Relaxed structures: GaAlAs2

In GaAlAs2, every Ga atom was replaced by B, Sc or In. Each began in the structure of GaAlAs2, and the atoms and the lattice relaxed within its symmetry.

InAlAs2 (P3m1), relaxed in PBE (VASP):
{"group": "P3m1", "cell": {"a": 4.199, "c": 6.92}, "sites": [["Al", "1b", "1/3", "2/3", 0.0007], ["As", "1a", 0, 0, 0.1101], ["As", "1b", "1/3", "2/3", 0.642], ["In", "1a", 0, 0, 0.4972]]}

ScAlAs2 (P3m1), held on the lattice of GaAlAs2, relaxed in PBE (VASP):
{"group": "P3m1", "cell": {"a": 4.05, "c": 6.663}, "sites": [["Al", "1b", "1/3", "2/3", 0.0007], ["As", "1a", 0, 0, 0.1092], ["As", "1b", "1/3", "2/3", 0.6408], ["Sc", "1a", 0, 0, 0.4993]]}
